Relaxed structures: LiPbOI

One point defect at a time was put into LiPbOI: I vacancy; I interstitial. The perfect cell has 24 atoms. Its lattice was held, and the atoms relaxed.

LiPbOI (C2/m), relaxed in PW91 (SIESTA):
{"group": "C2/m", "cell": {"a": 14.307, "b": 4.099, "c": 8.68, "beta": 123.53}, "sites": [["I", "4i", 0.0881, 0.5, 0.3475], ["Li", "4i", 0.1879, 0, 0.6144], ["O", "4i", 0.2439, 0, 0.8653], ["Pb", "4i", 0.1476, 0, 0.0061]]}

A neutral I vacancy in LiPbOI (C2/m), 24-atom cell, relaxed in PBE (Quantum ESPRESSO):
23
Lattice="4.9293 0 -7.0368 -2.5641 -6.1435 -6.7614 -2.5641 6.1435 -6.7614" pbc="T T T"
O 0.412 0 -16.39
Li -1.306 0 -15.833
I 0.192 -4.016 -12.421
I 0.192 4.016 -12.421
Li -1.848 -2.248 -12.173
Li -1.848 2.248 -12.173
Pb 3.068 -1.888 -11.706
Pb 3.068 1.888 -11.706
Pb -4.271 0 -11.607
O -3.252 -2.182 -11.046
O -3.252 2.182 -11.046
O 2.99 -1.976 -9.458
O 2.99 1.976 -9.458
Pb -3.339 -2.06 -8.816
Pb -3.339 2.06 -8.816
Li 1.533 -2.002 -8.356
Li 1.533 2.002 -8.356
I -0.231 -4.106 -8.052
I -0.231 4.106 -8.052
I -0.324 0 -7.964
Li 0.958 0 -5.277
O -0.472 0 -4.143
Pb -0.683 0 -1.906

A neutral I vacancy in LiPbOI (C2/m), 24-atom cell, relaxed in PW91 (SIESTA):
23
Lattice="5.073 0 -7.0433 -2.5298 -6.1484 -6.6913 -2.5298 6.1484 -6.6913" pbc="T T T"
O 0.581 0 -16.258
Li -1.2 0 -15.817
Pb 1.765 -2.068 -15.706
Pb 1.765 2.068 -15.706
I 0.372 -4.025 -12.365
I 0.372 4.025 -12.365
Li -1.678 -2.227 -11.998
Li -1.678 2.227 -11.998
Pb 3.266 -1.894 -11.728
Pb 3.266 1.894 -11.728
Pb -4.18 0 -11.517
O -3.16 -2.17 -10.936
O -3.16 2.17 -10.936
O 3.11 -1.978 -9.434
O 3.11 1.978 -9.434
Li 1.592 -2.013 -8.387
Li 1.592 2.013 -8.387
I -0.205 -4.118 -7.978
I -0.205 4.118 -7.978
I -0.302 0 -7.904
Li 1.053 0 -5.217
O -0.425 0 -4.119
Pb -0.693 0 -1.838

A neutral I interstitial in LiPbOI (C2/m), 24-atom cell, spin-polarized, relaxed in PBE (Quantum ESPRESSO):
25
Lattice="4.9293 0 -7.0368 -2.5641 -6.1435 -6.7614 -2.5641 6.1435 -6.7614" pbc="T T T"
O 0.156 -0.078 -16.362
Li -1.631 -0.209 -15.977
Pb 1.343 -2.11 -15.881
Pb 1.156 1.966 -15.556
I -1.94 1.966 -13.832
I 0.12 -4.178 -13.122
Li -1.764 -2.139 -12.111
Pb 3.026 1.966 -11.92
I 0.299 -0.257 -11.831
I 0.299 4.189 -11.831
Pb -4.31 0.027 -11.544
O -3.295 -2.031 -11.078
Li -1.343 1.966 -11.027
O -3.126 1.966 -10.655
I -0.928 -4.178 -9.831
O 2.741 1.966 -9.728
O 2.721 -2.134 -9.601
Li 0.933 -2.002 -9.216
Pb 3.907 -0.102 -9.12
Li 1.184 1.966 -8.745
I -0.61 -0.107 -7.932
I -0.61 4.039 -7.932
Li 0.801 -0.073 -5.35
Pb -1.745 -2.239 -4.783
O -0.731 -0.18 -4.316

A neutral I interstitial in LiPbOI (C2/m), 24-atom cell, spin-polarized, relaxed in PW91 (SIESTA):
25
Lattice="5.073 0 -7.0433 -2.5298 -6.1484 -6.6913 -2.5298 6.1484 -6.6913" pbc="T T T"
O 0.309 -0.077 -16.259
Li -1.509 -0.241 -15.926
Pb 1.538 -2.109 -15.762
Pb 1.281 1.967 -15.414
I -1.82 1.967 -13.659
I 0.3 -4.181 -13.039
Li -1.633 -2.131 -12.003
Pb 3.222 1.967 -11.933
I 0.475 -0.241 -11.751
I 0.475 4.176 -11.751
Pb -4.246 0.04 -11.471
O -3.213 -2.039 -10.999
Li -1.238 1.967 -10.733
O -3.074 1.967 -10.541
I -0.914 -4.181 -9.732
O 2.914 1.967 -9.693
O 2.839 -2.136 -9.568
Li 1.021 -1.972 -9.235
Pb 4.068 -0.104 -9.07
Li 1.298 1.967 -8.779
I -0.586 -0.076 -7.903
I -0.586 4.011 -7.903
Li 0.896 -0.083 -5.312
Pb -1.716 -2.253 -4.78
O -0.683 -0.174 -4.308
